Computed properties of MnCu3Te2Se2 (Cmm2)

This crystal was built from MnNi3Se4 (P-43m) by replacing 50% of the Se by Te in an ordered pattern, then replacing Ni by Cu.

How was it computed?
We optimised the atoms and lattice with plane-wave PBEsol, keeping the symmetry. For comparison we relaxed it with the hybrid HSE06 and the machine-learned potential SevenNet-l3i5.

Computing times, on virtual CPUs of a shared AMD EPYC server
Method | k-points | One run
PBEsol | 7×7×7 | 3 min on 1 CPU
r2SCAN | 7×7×7 | 95 s on 2 CPUs
HSE06 | 7×7×7 | 2.3 min on 16 CPUs
SevenNet-l3i5 | n/a | under 1 s on 1 CPU
PBEsol+DMFT (w2dynamics) | 6×6×6 | not given
One run is the wall time to compute the 8-atom cell from scratch, at fixed geometry with those k-points, plus any analysis of its bands, orbitals and charges, which differs between methods. DMFT's k-points and times are for primitive cells, which can have fewer atoms, and one run covers its bands and all the iterations of its loop.

The formation energy's elemental references include antiferromagnetic fcc Mn. HSE06 tends to make a metal's bands too wide and its moments too large, so a GGA is often nearer to measurement. The density of states is a broadened average over interpolated bands, and can be 20% or more from the value at the Fermi level itself. Bulk MnCu3Te2Se2 was computed with parallel spins. At its relaxed geometry under PBEsol, the lower of two antiparallel starts ends about 75 meV per magnetic atom higher, and no other order was tried.

Where are the atoms?
Orthorhombic, Cmm2 (No. 35), with a = 7.823 Å, b = 8.107 Å, c = 5.594 Å
Mn 2b (0, 1/2, 0.497)
Cu 2b (0, 1/2, 0.005), 4c (1/4, 1/4, 0.488)
Te 4d (0.230, 0, 0.757)
Se 4e (0, 0.264, 0.254)

What is known of its stability?
At 0 K, PBEsol finds no imaginary vibration at the zone centre.

What does the calculation predict?
Property | PBEsol | HSE06 | SevenNet-l3i5
Formation energy (eV/atom) | −0.157 | −0.245 | −0.222
Spin moment per atom (μB) | 0.25 | 0.26 | n/a
Volume per atom (Å³) | 22.18 | 23.85 | 23.37
Bulk modulus (GPa) | 32 | n/a | 28
Density of states at E_F (states/eV per atom) | 0.41 | 0.40 | n/a

It has no band gap in PBEsol, and the states at the Fermi level are mainly Te p, Mn d and Se p. It has none in HSE06 either. r2SCAN in a DFT program disagrees on the density of states at E_F, giving 0.60 states/eV per atom. Dynamical mean-field theory (PBEsol+DMFT in w2dynamics; U = 6 eV and J = 0.76 eV on Mn d; a static U of 3 eV on Se p and 2 eV on Te p) describes the paramagnet at 600 K. Such results depend on U and J, and some true Mott insulators stay metals. The paramagnet is a bad metal, in which d electrons of Mn scatter too strongly to form quasiparticles, so it has no mass enhancement. It has unscreened d moments of up to 3.3 μB.